Relaxed structures: SrPd2As2

One point defect at a time was put into SrPd2As2: Sr vacancy; As-on-Pd antisite. The perfect cell has 25 atoms. Its lattice was held, and the atoms relaxed.

A neutral Sr vacancy in SrPd2As2 (I4/mmm), 25-atom cell, relaxed in PBE (GPAW) (doubtful: the cell's symmetry or starting geometry may have kept it from a lower structure):
{"group": "I4/m", "cell": {"a": 9.94, "c": 10.365}, "sites": [["As", "4e", 0, 0, 0.3748], ["As", "16i", 0.099, 0.7015, 0.1263], ["Pd", "4d", 0, 0.5, 0.25], ["Pd", "16i", 0.1011, 0.2021, 0.2514], ["Sr", "8h", 0.1023, 0.6995, 0.5]]}

A neutral As-on-Pd antisite in SrPd2As2 (I4/mmm), 25-atom cell, relaxed in PBE (GPAW) (doubtful: the cell's symmetry or starting geometry may have kept it from a lower structure):
{"group": "I-4", "cell": {"a": 9.94, "c": 10.365}, "sites": [["As", "2d", 0, 0.5, 0.75], ["As", "4e", 0, 0, 0.122], ["As", "8g", 0.1067, 0.7047, 0.3673], ["As", "8g", 0.1101, 0.7162, 0.6113], ["Pd", "2c", 0, 0.5, 0.25], ["Pd", "8g", 0.0877, 0.218, 0.7539], ["Pd", "8g", 0.0909, 0.1985, 0.2486], ["Sr", "2b", 0, 0, 0.5], ["Sr", "8g", 0.0978, 0.6971, 0.0024]]}
